Ba4PI5 (C2/m)

The starting structure is a calculated one from the Alexandria database (agm003657703).

Structure relaxed by HSE06 in our DFT code. Also run on that structure: r2SCAN+rVV10 (VASP). Relaxed separately: r2SCAN (our DFT code) and the machine-learned potential PET-OMAD-S.

Computing times, on virtual CPUs of a shared AMD EPYC server
Method | k-points | One run
HSE06 (our DFT code) | 5×3×5 | 81 s on 6 CPUs
HSE06 (VASP) | 3×2×3 | not given
r2SCAN (our DFT code) | 5×3×5 | 2.5 min on 1 CPU
r2SCAN+rVV10 (VASP) | 5×3×5 | not given
MGGAC (VASP) | 5×3×5 | not given
HSE12s (VASP) | 3×2×3 | not given
PET-OMAD-S | n/a | under 1 s on 1 CPU
One run is the wall time to compute the 10-atom cell from scratch, at fixed geometry with those k-points, plus any analysis of its bands, orbitals and charges, which differs between methods. Semilocal runs correct the energies, forces and stresses of HSE06 (VASP) for a coarse k-mesh, and a single run's time leaves them out.

Spin-orbit coupling is left out of the properties listed below, though the crystal holds I. The formation energy's elemental references include the I2 molecule and orthorhombic P.

data_Ba4PI5
_symmetry_space_group_name_H-M 'C2/m'
_symmetry_Int_Tables_number 12
_cell_length_a 21.47
_cell_length_b 4.926
_cell_length_c 9.639
_cell_angle_alpha 90
_cell_angle_beta 105.81
_cell_angle_gamma 90
loop_
_atom_site_label
_atom_site_fract_x
_atom_site_fract_y
_atom_site_fract_z
P1 0 0 0
I1 0 0 0.5
I2 0.33 0 0.1458
I3 0.3335 0 0.6493
Ba1 0.1558 0 0.1016
Ba2 0.4999 0 0.2273

At 0 K, PBEsol in our DFT code finds no imaginary vibration at the zone centre.

Property | Method and value
Band gap (eV) | HSE06 gives 2.49, r2SCAN gives 2.01, r2SCAN+rVV10 gives 2.01
Formation energy (eV/atom) | HSE06 gives −1.913, r2SCAN gives −2.026, PET-OMAD-S gives −1.733
Volume per atom (Å³) | HSE06 gives 49.04, r2SCAN gives 48.63, PET-OMAD-S gives 46.09
Bulk modulus (GPa) | PET-OMAD-S gives 13
Shear modulus (GPa) | PET-OMAD-S gives 7
Debye temperature from elasticity (K) | PET-OMAD-S gives 120
Highest TO phonon at Γ (cm⁻¹) | PET-OMAD-S gives 192

In HSE06 the gap is nearly direct; the valence edge is mainly P p.